Relaxed structures: Cs2Pd3Se4

In Cs2Pd3Se4, a fraction x of the Pd atoms was replaced by Pt. Every composition used one cell of 9 atoms with 3 of these sites, and the atoms and the lattice relaxed.

Cs2Pd3Se4 (Fmmm), relaxed in r2SCAN (VASP):
{"group": "Fmmm", "cell": {"a": 6.559, "b": 11.167, "c": 14.561}, "sites": [["Cs", "8i", 0, 0, 0.3457], ["Pd", "4a", 0, 0, 0], ["Pd", "8e", 0.25, 0.25, 0], ["Se", "16m", 0, 0.1678, 0.1109]]}

Cs2Pd3Se4 (Fmmm), relaxed in PBEsol (Quantum ESPRESSO):
{"group": "Fmmm", "cell": {"a": 6.481, "b": 11.048, "c": 14.126}, "sites": [["Cs", "8i", 0, 0, 0.3473], ["Pd", "4a", 0, 0, 0], ["Pd", "8e", 0.25, 0.25, 0], ["Se", "16m", 0, 0.1679, 0.1139]]}

Cs2Pd3Se4 (Fmmm), relaxed in LDA (VASP):
{"group": "Fmmm", "cell": {"a": 6.401, "b": 10.955, "c": 13.733}, "sites": [["Cs", "8i", 0, 0, 0.3467], ["Pd", "4a", 0, 0, 0], ["Pd", "8e", 0.25, 0.25, 0], ["Se", "16m", 0, 0.1679, 0.1168]]}

Cs2Pd3Se4 (Fmmm), relaxed in rev-vdW-DF2 (CP2K):
{"group": "Fmmm", "cell": {"a": 6.587, "b": 11.263, "c": 14.134}, "sites": [["Cs", "8i", 0, 0, 0.3483], ["Pd", "4a", 0, 0, 0], ["Pd", "8e", 0.25, 0.25, 0], ["Se", "16m", 0, 0.1679, 0.1155]]}

Cs2Pd2PtSe4 (Fmmm), relaxed in PBEsol (Quantum ESPRESSO):
{"group": "Fmmm", "cell": {"a": 6.45, "b": 11.261, "c": 14.0}, "sites": [["Cs", "8i", 0, 0, 0.35], ["Pd", "8e", 0.25, 0.25, 0], ["Pt", "4a", 0, 0, 0], ["Se", "16m", 0, 0.1655, 0.114]]}

Cs2Pd2PtSe4 (Fmmm), relaxed in LDA (VASP):
{"group": "Fmmm", "cell": {"a": 6.375, "b": 11.187, "c": 13.546}, "sites": [["Cs", "8i", 0, 0, 0.3497], ["Pd", "8e", 0.25, 0.25, 0], ["Pt", "4a", 0, 0, 0], ["Se", "16m", 0, 0.1662, 0.1177]]}

Cs2Pd2PtSe4 (Fmmm), relaxed in rev-vdW-DF2 (CP2K):
{"group": "Fmmm", "cell": {"a": 6.556, "b": 11.452, "c": 13.987}, "sites": [["Cs", "8i", 0, 0, 0.3508], ["Pd", "8e", 0.25, 0.25, 0], ["Pt", "4a", 0, 0, 0], ["Se", "16m", 0, 0.1655, 0.1159]]}

Cs2PdPt2Se4 (Fmmm), relaxed in PBEsol (Quantum ESPRESSO):
{"group": "Fmmm", "cell": {"a": 6.673, "b": 11.056, "c": 13.85}, "sites": [["Cs", "8i", 0, 0, 0.3512], ["Pd", "4a", 0, 0, 0], ["Pt", "8e", 0.25, 0.25, 0], ["Se", "16m", 0, 0.1712, 0.114]]}

Cs2PdPt2Se4 (Fmmm), relaxed in LDA (VASP):
{"group": "Fmmm", "cell": {"a": 6.61, "b": 10.983, "c": 13.449}, "sites": [["Cs", "8i", 0, 0, 0.3512], ["Pd", "4a", 0, 0, 0], ["Pt", "8e", 0.25, 0.25, 0], ["Se", "16m", 0, 0.1704, 0.1174]]}

Cs2PdPt2Se4 (Fmmm), relaxed in rev-vdW-DF2 (CP2K):
{"group": "Fmmm", "cell": {"a": 6.744, "b": 11.273, "c": 13.885}, "sites": [["Cs", "8i", 0, 0, 0.3519], ["Pd", "4a", 0, 0, 0], ["Pt", "8e", 0.25, 0.25, 0], ["Se", "16m", 0, 0.1707, 0.1156]]}

Cs2Pt3Se4 (Fmmm), relaxed in PBEsol (Quantum ESPRESSO):
{"group": "Fmmm", "cell": {"a": 6.619, "b": 11.322, "c": 13.673}, "sites": [["Cs", "8i", 0, 0, 0.354], ["Pt", "4a", 0, 0, 0], ["Pt", "8e", 0.25, 0.25, 0], ["Se", "16m", 0, 0.1678, 0.1143]]}

Cs2Pt3Se4 (Fmmm), relaxed in LDA (VASP):
{"group": "Fmmm", "cell": {"a": 6.56, "b": 11.28, "c": 13.243}, "sites": [["Cs", "8i", 0, 0, 0.354], ["Pt", "4a", 0, 0, 0], ["Pt", "8e", 0.25, 0.25, 0], ["Se", "16m", 0, 0.1676, 0.1181]]}

Cs2Pt3Se4 (Fmmm), relaxed in rev-vdW-DF2 (CP2K):
{"group": "Fmmm", "cell": {"a": 6.699, "b": 11.514, "c": 13.707}, "sites": [["Cs", "8i", 0, 0, 0.3541], ["Pt", "4a", 0, 0, 0], ["Pt", "8e", 0.25, 0.25, 0], ["Se", "16m", 0, 0.1676, 0.1159]]}
